Relaxed structures: Ti2CrN3

The amount of Bi in Ti2CrN3 was varied, by putting it in place of one Ti atom (site 2 of 3) in cells of 36, 24 and 12 atoms. In each cell the atoms and the lattice relaxed.

Ti2CrN3 (C2/m), spin-polarized, relaxed in r2SCAN:
{"group": "C2/m", "cell": {"a": 12.894, "b": 2.994, "c": 5.908, "beta": 102.62}, "sites": [["Cr", "4i", 0.1647, 0.5, 0.329], ["N", "4i", 0.0005, 0.5, 0.7497], ["N", "4i", 0.1664, 0, 0.0834], ["N", "4i", 0.1692, 0, 0.5748], ["Ti", "2a", 0, 0, 0], ["Ti", "2c", 0, 0, 0.5], ["Ti", "4i", 0.169, 0.5, 0.8271]]}

Ti2CrN3 (C2/m), spin-polarized, relaxed in PBEsol:
{"group": "C2/m", "cell": {"a": 12.713, "b": 2.973, "c": 5.812, "beta": 102.12}, "sites": [["Cr", "4i", 0.1634, 0.5, 0.3254], ["N", "4i", 0.0016, 0.5, 0.7498], ["N", "4i", 0.1664, 0, 0.0805], ["N", "4i", 0.1702, 0, 0.5709], ["Ti", "2a", 0, 0, 0], ["Ti", "2c", 0, 0, 0.5], ["Ti", "4i", 0.1707, 0.5, 0.8231]]}

Bi substituting for Ti (site 2 of 3) in Ti2CrN3 (C2/m), 8.33% Bi, spin-polarized, relaxed in r2SCAN (doubtful):
36
Lattice="1.345 -3.0303 -5.8459 6.5339 1.5154 0.0342 -1.3413 -6.0783 5.8561" pbc="T T T"
Bi 5.436 -3.032 -4.793
N 5.075 -1.398 -3.25
Ti 0.731 -2.984 -2.872
N 2.819 -3.051 -2.49
Cr 4.83 -6.078 -1.89
Cr 4.808 -3.069 -1.853
N 0.352 -4.564 -1.472
N 6.865 -6.074 -1.42
N 6.855 0.013 -1.423
Ti 2.395 -1.564 -1.051
Ti 2.44 -4.546 -1.001
N 4.445 -7.489 -0.511
N 4.482 -4.564 -0.475
N 4.495 -1.613 -0.548
Ti 0.016 -6.065 0.017
Ti 0.07 -3.084 -0.011
N 1.907 0.009 0.445
N 2.06 -6.07 0.511
N 2.083 -3.046 0.505
Ti 4.094 -5.979 1.04
Ti 4.093 -3.128 1.035
N 6.175 -6.073 1.501
N -0.334 -4.559 1.468
N -0.206 -1.533 1.498
Cr 1.71 -4.561 1.936
Cr 1.646 -7.558 1.985
Cr 1.709 -1.558 1.986
N 3.744 -4.551 2.535
N 3.797 -1.652 2.578
Ti 5.862 -4.556 2.962
Ti -0.64 -3.097 2.991
N 1.426 -6.06 3.387
N 1.457 -3.042 3.375
Cr 3.489 -6.048 3.931
Ti 1.063 -4.518 4.806
Ti 5.192 -4.511 5.807

Bi substituting for Ti (site 2 of 3) in Ti2CrN3 (C2/m), 8.33% Bi, spin-polarized, relaxed in PBEsol:
36
Lattice="1.2896 -3.0093 -5.7512 6.4416 1.5052 0.0742 -1.2856 -6.0398 5.7632" pbc="T T T"
Bi 5.266 -3.011 -4.621
Cr 2.951 -4.584 -3.732
N 4.996 -1.35 -3.14
Ti 0.743 -2.965 -2.866
N 2.814 -3.031 -2.467
Cr 4.745 -6.03 -1.762
Cr 4.709 -3.068 -1.72
N 0.341 -4.528 -1.457
N 0.333 -1.502 -1.448
Ti 2.396 -1.54 -1.063
Ti 2.426 -4.513 -1.002
N 4.363 -7.465 -0.452
N 4.423 -1.579 -0.497
N 4.409 -4.54 -0.416
Ti 0.021 -6.027 0.022
Ti 0.063 -3.057 -0.01
N 1.877 0.009 0.395
N 2.033 -6.038 0.5
N 2.056 -3.011 0.488
Ti 4.012 -5.962 1.052
Ti 4.01 -3.099 1.054
N 6.075 -6.036 1.502
N 6.114 -3.026 1.509
N -0.199 -1.516 1.456
Cr 1.693 -4.523 1.906
Cr 1.561 -7.495 2.013
N 3.702 -4.51 2.534
N 3.767 -1.687 2.594
Ti -0.628 -6.046 2.861
Ti -0.598 -3.076 2.917
N 1.453 -6.011 3.322
N 1.488 -3.03 3.324
Cr 3.496 -5.978 3.911
N 5.48 -3.026 4.383
Ti 1.11 -4.507 4.707
Ti 5.129 -4.487 5.75

Bi substituting for Ti (site 2 of 3) in Ti2CrN3 (C2/m), 12.5% Bi, spin-polarized, relaxed in r2SCAN (doubtful):
24
Lattice="-0.0056 6.1346 -0.0037 1.3443 3.0697 -5.869 -6.5724 -1.5276 -0.0403" pbc="T T T"
N -3.314 7.684 -5.468
N -3.151 4.6 -5.393
Ti -1.114 4.611 -4.864
Bi -1.124 7.678 -4.863
N 0.988 4.601 -4.407
N -5.439 6.129 -4.409
Cr -3.578 3.098 -3.931
Cr -3.517 6.103 -3.923
N -1.466 3.196 -3.313
N -1.425 6.013 -3.309
Ti -5.843 1.576 -2.93
Ti -5.866 4.552 -2.931
N -3.74 1.54 -2.563
N -3.781 4.604 -2.505
Cr -1.725 1.544 -1.945
Cr -1.732 4.596 -1.929
N 0.336 1.538 -1.497
N 0.32 4.599 -1.449
Ti -4.157 0.07 -1.096
Ti -4.169 3.014 -1.095
N -2.089 0.112 -0.583
N -2.065 2.96 -0.569
Ti 0.012 0.055 -0.065
Ti -6.507 1.509 -0.048

Bi substituting for Ti (site 2 of 3) in Ti2CrN3 (C2/m), 12.5% Bi, spin-polarized, relaxed in PBEsol:
24
Lattice="-0.004 6.0907 -0.0055 1.2847 3.0498 -5.79 -6.4738 -1.5184 -0.0844" pbc="T T T"
N -3.306 7.638 -5.5
N -3.138 4.568 -5.38
Ti -1.158 4.579 -4.792
Bi -1.205 7.625 -4.744
N 0.923 4.564 -4.375
N -5.39 6.094 -4.42
Cr -3.625 3.103 -3.867
Cr -3.523 6.024 -3.849
N -1.45 3.197 -3.237
N -1.414 5.946 -3.234
Ti -5.738 1.567 -2.977
Ti -5.757 4.514 -2.989
N -3.66 1.528 -2.594
N -3.692 4.571 -2.515
Cr -1.736 1.531 -1.876
Cr -1.696 4.564 -1.87
N 0.325 1.532 -1.498
N -6.138 3.041 -1.537
Ti -4.069 3.027 -1.158
Ti -4.066 0.04 -1.148
N -2.079 0.094 -0.568
N -2.044 2.954 -0.554
Ti -0.016 0.05 -0.076
Ti -6.421 1.501 -0.095

Bi substituting for Ti (site 2 of 3) in Ti2CrN3 (C2/m), 25% Bi, spin-polarized, relaxed in r2SCAN:
12
Lattice="0 2.9452 0 -0.7251 0 5.7919 8.1721 -1.4726 1.099" pbc="T T T"
Ti 0.316 2.813 0.297
N 2.227 -0.132 0.442
N 0.142 1.341 1.713
Bi 5.065 1.341 1.803
Cr 2.161 1.341 1.985
Ti -0.247 2.813 3.169
N 1.974 -0.132 3.404
N 6.08 1.341 3.867
Ti 2.25 1.341 4.852
Cr 5.482 -0.132 4.981
N 4.02 1.341 5.204
N 7.561 -0.132 5.703

Bi substituting for Ti (site 2 of 3) in Ti2CrN3 (C2/m), 25% Bi, spin-polarized, relaxed in PBEsol:
12
Lattice="0 2.8906 0 -0.7022 0 5.7398 7.9164 -1.4453 1.0894" pbc="T T T"
Ti 0.267 2.761 0.254
N 2.216 -0.129 0.452
N 0.051 1.316 1.663
Bi 4.892 1.315 1.787
Cr 2.016 1.316 1.945
Ti -0.168 2.761 3.098
N 1.992 -0.13 3.31
N 5.808 1.316 3.923
N -0.516 1.316 4.536
Ti 2.103 1.316 4.788
Cr 5.346 -0.129 5.058
N 3.949 1.316 5.181
